Trigonal Li3MgZn6Al2 from first principles

Li3MgZn6Al2 was modelled from Mg2Zn3Al (R-3m) by replacing 75% of the Mg by Li in an ordered pattern.

Method
Structure relaxed by r2SCAN in a DFT program. Relaxed separately: the hybrid HSE06, PBEsol and the machine-learned potential MACE-MPA-0.

Computing times, on virtual CPUs of a shared Intel Xeon server
Method | k-points | One run
r2SCAN | 7×7×7 | 4 min on 1 CPU
PBEsol | 7×7×7 | 2.5 min on 1 CPU
r2SCAN+D3(BJ) | 7×7×7 | 3.2 min on 1 CPU
HSE06 | 7×7×7 | 3.6 min on 8 CPUs
MACE-MPA-0 | n/a | under 1 s on 1 CPU
One run is the wall time to compute the 12-atom cell from scratch, at fixed geometry with those k-points, plus any analysis of its bands, orbitals and charges, which differs between methods.

HSE06 tends to make a metal's bands too wide and its moments too large, so a GGA is often nearer to measurement. The density of states is a broadened average over interpolated bands, and can be 20% or more from the value at the Fermi level itself.

Structure
The crystal is trigonal (R3m). Its primitive cell in extended XYZ format, in Å:
12
Lattice="2.564 -4.4409 0 2.564 4.4409 0 0 2.9606 8.4089" pbc="T T T"
Li 2.564 4.441 4.746
Li 2.564 -1.48 0.483
Li 2.564 4.441 7.904
Mg 2.564 -1.48 3.679
Al 2.564 -1.48 8.403
Al 2.564 1.48 4.218
Zn 1.282 0.74 2.093
Zn 3.844 2.219 6.315
Zn 3.846 0.74 2.093
Zn 1.284 2.219 6.315
Zn 2.564 2.961 2.093
Zn 2.564 0.003 6.315

Stability
At 0 K, r2SCAN finds no imaginary vibration at the zone centre.

Properties
Method | Formation energy (eV/atom) | Volume per atom (Å³) | Bulk modulus (GPa) | Density of states within 0.4 eV of E_F (states/eV per atom)
r2SCAN | −0.171 | 15.96 | n/a | 0.22
HSE06 | −0.143 | 16.54 | n/a | 0.21
PBEsol | −0.149 | 15.79 | 61 | 0.24
MACE-MPA-0 | −0.158 | 16.46 | 47 | n/a

It has no band gap in r2SCAN. It has none in HSE06 either.